Relaxed structures: HfVGe

Films of HfVGe with (001) faces were cut to different thicknesses. Each has the bulk's composition, and bare surfaces. The in-plane lattice was held at the bulk's, and all atoms relaxed.

HfVGe (P4/nmm), relaxed in r2SCAN:
{"group": "P4/nmm", "origin": 2, "cell": {"a": 3.682, "c": 7.255}, "sites": [["Ge", "2c", 0.25, 0.25, 0.2488], ["Hf", "2c", 0.25, 0.25, 0.6382], ["V", "2a", 0.25, 0.75, 0]]}

HfVGe (P4/nmm), relaxed in r2SCAN+SOC:
{"group": "P4/nmm", "origin": 2, "cell": {"a": 3.681, "c": 7.251}, "sites": [["Ge", "2c", 0.25, 0.25, 0.249], ["Hf", "2c", 0.25, 0.25, 0.6383], ["V", "2a", 0.25, 0.75, 0]]}

The (001) surface of HfVGe (P4/nmm), 7.2 Å film, relaxed in r2SCAN:
6
Lattice="3.6823 0 0 0 3.6823 0 0 0 18.2135" pbc="T T F"
Hf 0 1.841 6.69
Ge 1.841 0 7.289
V 0 0 9.107
V 1.841 1.841 9.107
Ge 0 1.841 10.925
Hf 1.841 0 11.523

The (001) surface of HfVGe (P4/nmm), 7.2 Å film, relaxed in PBEsol:
6
Lattice="3.6563 0 0 0 3.6563 0 0 0 18.2135" pbc="T T F"
Hf 0 1.828 6.678
Ge 1.828 0 7.299
V 0 0 9.107
V 1.828 1.828 9.107
Ge 0 1.828 10.914
Hf 1.828 0 11.536

The (001) surface of HfVGe (P4/nmm), 7.2 Å film, relaxed in r2SCAN+SOC:
6
Lattice="3.6811 0 0 0 3.6811 0 0 0 18.2135" pbc="T T F"
Hf 0 1.841 6.694
Ge 1.841 0 7.283
V 0 0 9.107
V 1.841 1.841 9.107
Ge 0 1.841 10.931
Hf 1.841 0 11.52

The (001) surface of HfVGe (P4/nmm), 14.4 Å film, relaxed in r2SCAN:
12
Lattice="3.6823 0 0 0 3.6823 0 0 0 25.4178" pbc="T T F"
Hf 0 1.841 6.734
Ge 1.841 0 7.228
V 0 0 9.052
V 1.841 1.841 9.052
Ge 0 1.841 10.864
Hf 1.841 0 11.723
Hf 0 1.841 13.695
Ge 1.841 0 14.554
V 0 0 16.366
V 1.841 1.841 16.366
Ge 0 1.841 18.19
Hf 1.841 0 18.684

The (001) surface of HfVGe (P4/nmm), 14.4 Å film, relaxed in PBEsol:
12
Lattice="3.6563 0 0 0 3.6563 0 0 0 25.4178" pbc="T T F"
Hf 0 1.828 6.741
Ge 1.828 0 7.272
V 0 0 9.081
V 1.828 1.828 9.081
Ge 0 1.828 10.883
Hf 1.828 0 11.725
Hf 0 1.828 13.693
Ge 1.828 0 14.534
V 0 0 16.337
V 1.828 1.828 16.337
Ge 0 1.828 18.145
Hf 1.828 0 18.677

The (001) surface of HfVGe (P4/nmm), 14.4 Å film, relaxed in r2SCAN+SOC:
12
Lattice="3.6811 0 0 0 3.6811 0 0 0 25.4178" pbc="T T F"
Hf 0 1.841 6.738
Ge 1.841 0 7.226
V 0 0 9.055
V 1.841 1.841 9.055
Ge 0 1.841 10.867
Hf 1.841 0 11.723
Hf 0 1.841 13.695
Ge 1.841 0 14.55
V 0 0 16.363
V 1.841 1.841 16.363
Ge 0 1.841 18.192
Hf 1.841 0 18.68

The (001) surface of HfVGe (P4/nmm), 21.6 Å film, relaxed in r2SCAN:
18
Lattice="3.6823 0 0 0 3.6823 0 0 0 32.6221" pbc="T T F"
Hf 0 1.841 6.703
Ge 1.841 0 7.204
V 0 0 9.026
V 1.841 1.841 9.026
Ge 0 1.841 10.842
Hf 1.841 0 11.695
Hf 0 1.841 13.682
Ge 1.841 0 14.51
V 0 0 16.311
V 1.841 1.841 16.311
Ge 0 1.841 18.112
Hf 1.841 0 18.94
Hf 0 1.841 20.928
Ge 1.841 0 21.781
V 0 0 23.597
V 1.841 1.841 23.597
Ge 0 1.841 25.418
Hf 1.841 0 25.919

The (001) surface of HfVGe (P4/nmm), 21.6 Å film, relaxed in PBEsol:
18
Lattice="3.6563 0 0 0 3.6563 0 0 0 32.6221" pbc="T T F"
Hf 0 1.828 6.735
Ge 1.828 0 7.27
V 0 0 9.077
V 1.828 1.828 9.077
Ge 0 1.828 10.883
Hf 1.828 0 11.722
Hf 0 1.828 13.699
Ge 1.828 0 14.516
V 0 0 16.311
V 1.828 1.828 16.311
Ge 0 1.828 18.106
Hf 1.828 0 18.923
Hf 0 1.828 20.9
Ge 1.828 0 21.739
V 0 0 23.545
V 1.828 1.828 23.545
Ge 0 1.828 25.352
Hf 1.828 0 25.887

The (001) surface of HfVGe (P4/nmm), 21.6 Å film, relaxed in r2SCAN+SOC:
18
Lattice="3.6811 0 0 0 3.6811 0 0 0 32.6221" pbc="T T F"
Hf 0 1.841 6.709
Ge 1.841 0 7.205
V 0 0 9.031
V 1.841 1.841 9.031
Ge 0 1.841 10.848
Hf 1.841 0 11.696
Hf 0 1.841 13.684
Ge 1.841 0 14.509
V 0 0 16.311
V 1.841 1.841 16.311
Ge 0 1.841 18.113
Hf 1.841 0 18.938
Hf 0 1.841 20.926
Ge 1.841 0 21.775
V 0 0 23.591
V 1.841 1.841 23.591
Ge 0 1.841 25.418
Hf 1.841 0 25.913
